Relaxed structures: Nb5C4N

In Nb5C4N, every Nb atom was replaced by V, Hf or Ta. Each began in the structure of Nb5C4N, and the atoms and the lattice relaxed within its symmetry.

Nb5C4N (R-3m), relaxed in OFR2 (VASP):
{"group": "R-3m", "cell": {"a": 3.15, "c": 38.623}, "sites": [["C", "6c", 0, 0, 0.2001], ["C", "6c", 0, 0, 0.3994], ["N", "3a", 0, 0, 0], ["Nb", "3b", 0, 0, 0.5], ["Nb", "6c", 0, 0, 0.0992], ["Nb", "6c", 0, 0, 0.2991]]}

V5C4N (R-3m), relaxed in PBEsol (our DFT code):
{"group": "R-3m", "cell": {"a": 2.906, "c": 35.571}, "sites": [["C", "6c", 0, 0, 0.2001], ["C", "6c", 0, 0, 0.3997], ["N", "3a", 0, 0, 0], ["V", "3b", 0, 0, 0.5], ["V", "6c", 0, 0, 0.0995], ["V", "6c", 0, 0, 0.2995]]}

V5C4N (R-3m), relaxed in HSE06 (our DFT code):
{"group": "R-3m", "cell": {"a": 2.894, "c": 35.658}, "sites": [["C", "6c", 0, 0, 0.2], ["C", "6c", 0, 0, 0.3999], ["N", "3a", 0, 0, 0], ["V", "3b", 0, 0, 0.5], ["V", "6c", 0, 0, 0.0995], ["V", "6c", 0, 0, 0.2988]]}

Ta5C4N (R-3m), relaxed in PBEsol (our DFT code) (doubtful: two programs disagree under PBEsol):
{"group": "R-3m", "cell": {"a": 3.131, "c": 38.397}, "sites": [["C", "6c", 0, 0, 0.2001], ["C", "6c", 0, 0, 0.3995], ["N", "3a", 0, 0, 0], ["Ta", "3b", 0, 0, 0.5], ["Ta", "6c", 0, 0, 0.0993], ["Ta", "6c", 0, 0, 0.2989]]}

Ta5C4N (R-3m), relaxed in OFR2 (VASP):
{"group": "R-3m", "cell": {"a": 3.145, "c": 38.583}, "sites": [["C", "6c", 0, 0, 0.2001], ["C", "6c", 0, 0, 0.3994], ["N", "3a", 0, 0, 0], ["Ta", "3b", 0, 0, 0.5], ["Ta", "6c", 0, 0, 0.0992], ["Ta", "6c", 0, 0, 0.2987]]}

Ta5C4N (R-3m), relaxed in HSE06 (our DFT code):
{"group": "R-3m", "cell": {"a": 3.136, "c": 38.494}, "sites": [["C", "6c", 0, 0, 0.2001], ["C", "6c", 0, 0, 0.3995], ["N", "3a", 0, 0, 0], ["Ta", "3b", 0, 0, 0.5], ["Ta", "6c", 0, 0, 0.0992], ["Ta", "6c", 0, 0, 0.2986]]}

V5C4N (R-3m), held on the lattice of Nb5C4N, spin-polarized, relaxed in r2SCAN (our DFT code) (doubtful):
{"group": "R-3m", "cell": {"a": 3.159, "c": 38.754}, "sites": [["C", "6c", 0, 0, 0.1998], ["C", "6c", 0, 0, 0.4007], ["N", "3a", 0, 0, 0], ["V", "3b", 0, 0, 0.5], ["V", "6c", 0, 0, 0.1], ["V", "6c", 0, 0, 0.2982]]}

V5C4N (R-3m), held on the lattice of Nb5C4N, spin-polarized, relaxed in PBEsol (our DFT code):
{"group": "R-3m", "cell": {"a": 3.137, "c": 38.451}, "sites": [["C", "6c", 0, 0, 0.1999], ["C", "6c", 0, 0, 0.3998], ["N", "3a", 0, 0, 0], ["V", "3b", 0, 0, 0.5], ["V", "6c", 0, 0, 0.0989], ["V", "6c", 0, 0, 0.2972]]}
